Relaxed structures: BaSrTi2O6

The Sr and Ba atoms of BaSrTi2O6 were arranged in different patterns on the sites that they share. All patterns used one cell of 20 atoms with 4 of these sites, and the atoms and the lattice relaxed.

BaSrTi2O6 (Pmm2), relaxed in PBE (Quantum ESPRESSO):
{"group": "Pmm2", "cell": {"a": 3.959, "b": 7.917, "c": 4.103}, "sites": [["Ba", "1d", 0.5, 0.5, 0.4152], ["O", "1a", 0, 0, 0.9514], ["O", "1b", 0, 0.5, 0.9349], ["O", "2g", 0, 0.24, 0.4518], ["O", "2h", 0.5, 0.243, 0.9418], ["Sr", "1c", 0.5, 0, 0.3958], ["Ti", "2g", 0, 0.2448, 0.8978]]}
